RhNiCuGa (F-43m)

The starting structure is a calculated one from the Alexandria database (agm001340562).

r2SCAN: meta-GGA DFT (our DFT code), gave the structure
HSE06: hybrid DFT (our DFT code), relaxed for itself
PBEsol: plane-wave DFT (our DFT code), relaxed for itself
RPA@r2SCAN: random-phase approximation (VASP), at the r2SCAN geometry

Computing times, on virtual CPUs of a shared Intel Xeon server
Method | k-points | One run
r2SCAN (our DFT code) | 11×11×11 | 52 s on 1 CPU
r2SCAN (GPAW) | 11×11×11 | not given
PBEsol (our DFT code) | 11×11×11 | 40 s on 1 CPU
r2SCAN (our DFT code, second run) | 11×11×11 | 26 s on 1 CPU
HSE06 (our DFT code) | 9×9×9 | 55 s on 4 CPUs
RPA@r2SCAN (VASP) | n/a | not given
One run is the wall time to compute the 4-atom cell from scratch, at fixed geometry with those k-points, plus any analysis of its bands, orbitals and charges, which differs between methods. The RPA's time for a cell covers about twenty starts of its program, on the primitive cell and several k-meshes, which count as one run.

The properties listed below are for a state with no moment on Ni. The RPA's numerical error is about 5 meV per atom in a crystal with a clear gap and 15 in one without, or at times three times that, so it doesn't resolve smaller differences. Its formation energies count from magnetic elements whose own energies can be 0.1 to 0.2 eV per atom off. HSE06 tends to make a metal's bands too wide and its moments too large, so a GGA is often nearer to measurement. The density of states is a broadened average over interpolated bands, and can be 20% or more from the value at the Fermi level itself.

Property | Method and value
Formation energy (eV/atom) | r2SCAN gives −0.341, HSE06 gives −0.429, PBEsol gives −0.340, RPA@r2SCAN gives −0.366
Volume per atom (Å³) | r2SCAN gives 12.27, HSE06 gives 12.34, PBEsol gives 12.16
Bulk modulus (GPa) | PBEsol gives 205
Density of states at E_F (states/eV per atom) | r2SCAN gives 0.36, HSE06 gives 0.20, PBEsol gives 0.35
Shear modulus (GPa) | PBEsol gives 69
Debye temperature from elasticity (K) | PBEsol gives 380

It has no band gap in r2SCAN, and the states at the Fermi level are mainly Ni d and Rh d. It has none in HSE06 either.

At 0 K, PBEsol finds no imaginary vibration at the zone centre.

The crystal is cubic (F-43m). Its primitive cell in JSON:
{"lattice_angstrom": [[0.0, 2.906, 2.906], [2.906, 0.0, 2.906], [2.906, 2.906, 0.0]], "species": ["Ni", "Cu", "Ga", "Rh"], "fractional": [[0.0, 0.0, 0.0], [0.75, 0.75, 0.75], [0.25, 0.25, 0.25], [0.5, 0.5, 0.5]]}